Relaxed structures: VZn7

In VZn7, one Zn atom in 28 (next to 12 Zn) was replaced by Ga or Hg. All runs used one cell of 32 atoms, in which the atoms and the lattice relaxed.

VZn7 (Fm-3m), relaxed in HSE06:
{"group": "Fm-3m", "cell": {"a": 7.732}, "sites": [["V", "4a", 0, 0, 0], ["Zn", "4b", 0, 0, 0.5], ["Zn", "24d", 0, 0.25, 0.25]]}

Ga substituting for Zn (next to 12 Zn) in VZn7 (Fm-3m), 1 in 28, spin-polarized, relaxed in r2SCAN (doubtful):
{"group": "Pm-3m", "cell": {"a": 7.699}, "sites": [["Ga", "1b", 0.5, 0.5, 0.5], ["V", "1a", 0, 0, 0], ["V", "3c", 0, 0.5, 0.5], ["Zn", "3d", 0, 0, 0.5], ["Zn", "12i", 0, 0.2495, 0.2495], ["Zn", "12j", 0.2478, 0.2478, 0.5]]}

Ga substituting for Zn (next to 12 Zn) in VZn7 (Fm-3m), 1 in 28, spin-polarized, relaxed in PBEsol (doubtful):
{"group": "Pm-3m", "cell": {"a": 7.631}, "sites": [["Ga", "1b", 0.5, 0.5, 0.5], ["V", "1a", 0, 0, 0], ["V", "3c", 0, 0.5, 0.5], ["Zn", "3d", 0, 0, 0.5], ["Zn", "12i", 0, 0.2497, 0.2497], ["Zn", "12j", 0.2478, 0.2478, 0.5]]}

Hg substituting for Zn (next to 12 Zn) in VZn7 (Fm-3m), 1 in 28, spin-polarized, relaxed in r2SCAN (doubtful):
{"group": "Pm-3m", "cell": {"a": 7.747}, "sites": [["Hg", "1b", 0.5, 0.5, 0.5], ["V", "1a", 0, 0, 0], ["V", "3c", 0, 0.5, 0.5], ["Zn", "3d", 0, 0, 0.5], ["Zn", "12i", 0, 0.2481, 0.2481], ["Zn", "12j", 0.2442, 0.2442, 0.5]]}

Hg substituting for Zn (next to 12 Zn) in VZn7 (Fm-3m), 1 in 28, spin-polarized, relaxed in PBEsol (doubtful):
{"group": "Pm-3m", "cell": {"a": 7.657}, "sites": [["Hg", "1b", 0.5, 0.5, 0.5], ["V", "1a", 0, 0, 0], ["V", "3c", 0, 0.5, 0.5], ["Zn", "3d", 0, 0, 0.5], ["Zn", "12i", 0, 0.2493, 0.2493], ["Zn", "12j", 0.2448, 0.2448, 0.5]]}

Hg substituting for Zn (next to 12 Zn) in VZn7 (Fm-3m), 1 in 28, spin-polarized, relaxed in HSE06 (doubtful):
{"group": "Pm-3m", "cell": {"a": 7.9}, "sites": [["Hg", "1b", 0.5, 0.5, 0.5], ["V", "1a", 0, 0, 0], ["V", "3c", 0, 0.5, 0.5], ["Zn", "3d", 0, 0, 0.5], ["Zn", "12i", 0, 0.2493, 0.2493], ["Zn", "12j", 0.2445, 0.2445, 0.5]]}
